Relaxed structures: CdMg3O4

In CdMg3O4, every O atom was replaced by S or Se. Each began in the structure of CdMg3O4, and the atoms and the lattice relaxed within its symmetry.

CdMg3O4 (R-3m), relaxed in r2SCAN+rVV10+SOC (our DFT code):
{"group": "R-3m", "cell": {"a": 3.043, "c": 30.373}, "sites": [["Cd", "3b", 0, 0, 0.5], ["Mg", "3a", 0, 0, 0], ["Mg", "6c", 0, 0, 0.2542], ["O", "6c", 0, 0, 0.1171], ["O", "6c", 0, 0, 0.3728]]}

CdMg3O4 (R-3m), relaxed in mBEEF (VASP):
{"group": "R-3m", "cell": {"a": 3.053, "c": 30.481}, "sites": [["Cd", "3b", 0, 0, 0.5], ["Mg", "3a", 0, 0, 0], ["Mg", "6c", 0, 0, 0.2545], ["O", "6c", 0, 0, 0.1165], ["O", "6c", 0, 0, 0.3727]]}

CdMg3O4 (R-3m), relaxed in LDA (CP2K):
{"group": "R-3m", "cell": {"a": 3.042, "c": 30.321}, "sites": [["Cd", "3b", 0, 0, 0.5], ["Mg", "3a", 0, 0, 0], ["Mg", "6c", 0, 0, 0.2541], ["O", "6c", 0, 0, 0.1171], ["O", "6c", 0, 0, 0.3729]]}

CdMg3S4 (R-3m), relaxed in r2SCAN (our DFT code):
{"group": "R-3m", "cell": {"a": 3.726, "c": 36.577}, "sites": [["Cd", "3b", 0, 0, 0.5], ["Mg", "3a", 0, 0, 0], ["Mg", "6c", 0, 0, 0.2517], ["S", "6c", 0, 0, 0.122], ["S", "6c", 0, 0, 0.3741]]}

CdMg3S4 (R-3m), relaxed in PBEsol (our DFT code):
{"group": "R-3m", "cell": {"a": 3.706, "c": 36.331}, "sites": [["Cd", "3b", 0, 0, 0.5], ["Mg", "3a", 0, 0, 0], ["Mg", "6c", 0, 0, 0.2515], ["S", "6c", 0, 0, 0.1224], ["S", "6c", 0, 0, 0.3742]]}

CdMg3S4 (R-3m), relaxed in r2SCAN+rVV10+SOC (our DFT code):
{"group": "R-3m", "cell": {"a": 3.714, "c": 36.46}, "sites": [["Cd", "3b", 0, 0, 0.5], ["Mg", "3a", 0, 0, 0], ["Mg", "6c", 0, 0, 0.2517], ["S", "6c", 0, 0, 0.122], ["S", "6c", 0, 0, 0.3742]]}

CdMg3S4 (R-3m), relaxed in HSE06 (our DFT code):
{"group": "R-3m", "cell": {"a": 3.721, "c": 36.518}, "sites": [["Cd", "3b", 0, 0, 0.5], ["Mg", "3a", 0, 0, 0], ["Mg", "6c", 0, 0, 0.2518], ["S", "6c", 0, 0, 0.1219], ["S", "6c", 0, 0, 0.3741]]}

CdMg3Se4 (R-3m), relaxed in r2SCAN (our DFT code):
{"group": "R-3m", "cell": {"a": 3.91, "c": 38.348}, "sites": [["Cd", "3b", 0, 0, 0.5], ["Mg", "3a", 0, 0, 0], ["Mg", "6c", 0, 0, 0.2514], ["Se", "6c", 0, 0, 0.1226], ["Se", "6c", 0, 0, 0.3743]]}

CdMg3Se4 (R-3m), relaxed in r2SCAN+rVV10+SOC (our DFT code):
{"group": "R-3m", "cell": {"a": 3.895, "c": 38.203}, "sites": [["Cd", "3b", 0, 0, 0.5], ["Mg", "3a", 0, 0, 0], ["Mg", "6c", 0, 0, 0.2513], ["Se", "6c", 0, 0, 0.1226], ["Se", "6c", 0, 0, 0.3743]]}

CdMg3Se4 (R-3m), relaxed in mBEEF (VASP):
{"group": "R-3m", "cell": {"a": 3.903, "c": 38.314}, "sites": [["Cd", "3b", 0, 0, 0.5], ["Mg", "3a", 0, 0, 0], ["Mg", "6c", 0, 0, 0.2517], ["Se", "6c", 0, 0, 0.1219], ["Se", "6c", 0, 0, 0.3741]]}

CdMg3Se4 (R-3m), relaxed in HSE06 (our DFT code):
{"group": "R-3m", "cell": {"a": 3.907, "c": 38.298}, "sites": [["Cd", "3b", 0, 0, 0.5], ["Mg", "3a", 0, 0, 0], ["Mg", "6c", 0, 0, 0.2515], ["Se", "6c", 0, 0, 0.1225], ["Se", "6c", 0, 0, 0.3743]]}
